Relaxed structures: HfSSe

In HfSSe, a fraction x of the Hf atoms was replaced by Zr. Every composition used one cell of 9 atoms with 3 of these sites, and the atoms and the lattice relaxed.

HfSSe (Cm), relaxed in HSE06+D3 (VASP):
{"group": "Cm", "cell": {"a": 13.921, "b": 3.676, "c": 8.957, "beta": 107.58}, "sites": [["Hf", "2a", 0.1654, 0.5, 0.3348], ["Hf", "2a", 0.3312, 0, 0.6681], ["Hf", "2a", 0.4995, 0.5, 0.001], ["S", "2a", 0.146, 0, 0.5208], ["S", "2a", 0.1853, 0, 0.1508], ["S", "2a", 0.3122, 0.5, 0.8502], ["Se", "2a", 0.0306, 0.5, 0.8082], ["Se", "2a", 0.3623, 0.5, 0.4718], ["Se", "2a", 0.4675, 0, 0.1943]]}

HfSSe (Cm), relaxed in rev-vdW-DF2 (VASP):
{"group": "Cm", "cell": {"a": 13.595, "b": 3.676, "c": 8.807, "beta": 105.96}, "sites": [["Hf", "2a", 0.0001, 0, 0.0003], ["Hf", "2a", 0.1658, 0.5, 0.3343], ["Hf", "2a", 0.3299, 0, 0.6695], ["S", "2a", 0.1421, 0, 0.5238], ["S", "2a", 0.1893, 0, 0.1465], ["S", "2a", 0.3087, 0.5, 0.8559], ["Se", "2a", 0.0339, 0.5, 0.8024], ["Se", "2a", 0.366, 0.5, 0.4692], ["Se", "2a", 0.4643, 0, 0.198]]}

HfSSe (Cm), relaxed in r2SCAN+D3(BJ) (VASP):
{"group": "Cm", "cell": {"a": 13.665, "b": 3.683, "c": 8.848, "beta": 106.18}, "sites": [["Hf", "2a", 0.1656, 0.5, 0.3345], ["Hf", "2a", 0.3304, 0, 0.6689], ["Hf", "2a", 0.4999, 0.5, 0.0005], ["S", "2a", 0.144, 0, 0.5225], ["S", "2a", 0.1874, 0, 0.1484], ["S", "2a", 0.3104, 0.5, 0.8535], ["Se", "2a", 0.0322, 0.5, 0.805], ["Se", "2a", 0.364, 0.5, 0.4706], ["Se", "2a", 0.4661, 0, 0.1961]]}

Hf2ZrS3Se3 (Cm), relaxed in HSE06+D3 (VASP):
{"group": "Cm", "cell": {"a": 13.917, "b": 3.687, "c": 8.972, "beta": 107.31}, "sites": [["Hf", "2a", 0.1661, 0.5, 0.3352], ["Hf", "2a", 0.3306, 0, 0.6677], ["S", "2a", 0.146, 0, 0.5203], ["S", "2a", 0.1867, 0, 0.1524], ["S", "2a", 0.3106, 0.5, 0.8483], ["Se", "2a", 0.0299, 0.5, 0.8055], ["Se", "2a", 0.3625, 0.5, 0.4722], ["Se", "2a", 0.4682, 0, 0.1973], ["Zr", "2a", 0.4994, 0.5, 0.0011]]}

Hf2ZrS3Se3 (Cm), relaxed in rev-vdW-DF2 (VASP):
{"group": "Cm", "cell": {"a": 13.592, "b": 3.685, "c": 8.818, "beta": 105.7}, "sites": [["Hf", "2a", 0.1662, 0.5, 0.3346], ["Hf", "2a", 0.3294, 0, 0.6694], ["S", "2a", 0.1421, 0, 0.5234], ["S", "2a", 0.1908, 0, 0.1481], ["S", "2a", 0.3071, 0.5, 0.8541], ["Se", "2a", 0.0333, 0.5, 0.7994], ["Se", "2a", 0.3661, 0.5, 0.4695], ["Se", "2a", 0.4649, 0, 0.2009], ["Zr", "2a", 0.0001, 0, 0.0004]]}

HfZr2S3Se3 (Cm), relaxed in rev-vdW-DF2 (VASP):
{"group": "Cm", "cell": {"a": 13.588, "b": 3.697, "c": 8.824, "beta": 105.41}, "sites": [["Hf", "2a", 0.1661, 0.5, 0.3338], ["S", "2a", 0.1405, 0, 0.521], ["S", "2a", 0.191, 0, 0.1479], ["S", "2a", 0.3079, 0.5, 0.8583], ["Se", "2a", 0.0342, 0.5, 0.8001], ["Se", "2a", 0.3657, 0.5, 0.4677], ["Se", "2a", 0.4652, 0, 0.2007], ["Zr", "2a", 0.0006, 0, 0.0004], ["Zr", "2a", 0.3287, 0, 0.6699]]}

HfZr2S3Se3 (Cm), relaxed in r2SCAN+D3(BJ) (VASP):
{"group": "Cm", "cell": {"a": 13.654, "b": 3.71, "c": 8.868, "beta": 105.49}, "sites": [["Hf", "2a", 0.166, 0.5, 0.334], ["S", "2a", 0.142, 0, 0.5193], ["S", "2a", 0.1895, 0, 0.15], ["S", "2a", 0.3095, 0.5, 0.8564], ["Se", "2a", 0.0326, 0.5, 0.8023], ["Se", "2a", 0.3636, 0.5, 0.4689], ["Se", "2a", 0.4672, 0, 0.1991], ["Zr", "2a", 0.0008, 0, 0.0006], ["Zr", "2a", 0.3289, 0, 0.6694]]}

ZrSSe (Cm), relaxed in HSE06+D3 (VASP):
{"group": "Cm", "cell": {"a": 13.912, "b": 3.717, "c": 8.985, "beta": 106.74}, "sites": [["S", "2a", 0.1451, 0, 0.5209], ["S", "2a", 0.1862, 0, 0.1498], ["S", "2a", 0.3117, 0.5, 0.8519], ["Se", "2a", 0.0308, 0.5, 0.8064], ["Se", "2a", 0.363, 0.5, 0.4718], ["Se", "2a", 0.4672, 0, 0.1951], ["Zr", "2a", 0.1657, 0.5, 0.3345], ["Zr", "2a", 0.3304, 0, 0.6688], ["Zr", "2a", 0.4998, 0.5, 0.0007]]}

ZrSSe (Cm), relaxed in rev-vdW-DF2 (VASP):
{"group": "Cm", "cell": {"a": 13.586, "b": 3.712, "c": 8.829, "beta": 105.18}, "sites": [["S", "2a", 0.141, 0, 0.524], ["S", "2a", 0.1905, 0, 0.1451], ["S", "2a", 0.308, 0.5, 0.8579], ["Se", "2a", 0.0342, 0.5, 0.8004], ["Se", "2a", 0.3669, 0.5, 0.4691], ["Se", "2a", 0.4639, 0, 0.1991], ["Zr", "2a", 0.0004, 0, 0.0001], ["Zr", "2a", 0.1661, 0.5, 0.334], ["Zr", "2a", 0.329, 0, 0.6704]]}

ZrSSe (Cm), relaxed in r2SCAN+D3(BJ) (VASP):
{"group": "Cm", "cell": {"a": 13.648, "b": 3.728, "c": 8.875, "beta": 105.18}, "sites": [["S", "2a", 0.1427, 0, 0.5228], ["S", "2a", 0.1888, 0, 0.1467], ["S", "2a", 0.3095, 0.5, 0.8559], ["Se", "2a", 0.0326, 0.5, 0.8026], ["Se", "2a", 0.3651, 0.5, 0.4705], ["Se", "2a", 0.4656, 0, 0.1972], ["Zr", "2a", 0.0004, 0, 0.0002], ["Zr", "2a", 0.166, 0.5, 0.3341], ["Zr", "2a", 0.3293, 0, 0.6699]]}
